Relaxed structures: Ni2SiGe

Films of Ni2SiGe were cut with (010) or (110) faces. Each has the bulk's composition, and bare surfaces. Indices refer to the conventional cell of the ordered crystal (Pmc21). The in-plane lattice was held at the bulk's, and all atoms relaxed.

The (010) surface of Ni2SiGe (Pmc21), 11.3 Å film, relaxed in PBEsol (Quantum ESPRESSO):
16
Lattice="5.2319 0 0 0 3.3681 0 0 0 23.5797" pbc="T T F"
Ni 0.145 0.842 6.835
Ge 1.749 2.526 6.982
Si 3.548 0.842 8.074
Ni 5.178 2.526 8.639
Ni 2.522 2.526 9.303
Si 0.943 0.842 9.871
Ge 4.239 2.526 10.848
Ni 2.603 0.842 11.429
Ni 5.219 0.842 12.15
Ge 1.624 2.526 12.732
Si 3.558 0.842 13.708
Ni 5.138 2.526 14.276
Ni 2.562 2.526 14.941
Si 0.932 0.842 15.506
Ge 4.365 2.526 16.598
Ni 2.761 0.842 16.745

The (110) surface of Ni2SiGe (Pmc21), 8.7 Å film, relaxed in PBEsol (Quantum ESPRESSO):
24
Lattice="5.2319 0 0 0 6.5849 0 0 0 20.741" pbc="T T F"
Ge 1.728 5.546 6.495
Si 0.95 2.187 6.747
Ni 2.615 3.552 7.384
Ni 0.019 0.223 7.509
Ni 0.055 4.2 7.566
Ni 2.533 0.867 7.741
Ge 4.251 2.244 8.388
Si 3.594 5.5 8.369
Ge 1.602 4.017 9.399
Si 0.996 0.713 9.477
Ni 2.641 2.064 10.213
Ni 5.176 5.375 10.22
Ni 0.025 2.648 10.528
Ni 2.56 5.922 10.521
Ge 4.218 0.696 11.342
Si 3.612 3.999 11.264
Ge 1.635 2.468 12.353
Si 0.978 5.797 12.372
Ni 5.149 3.846 13
Ni 2.671 0.512 13.175
Ni 2.635 4.49 13.232
Ni 5.231 1.16 13.357
Si 3.566 2.525 13.994
Ge 4.344 5.751 14.247
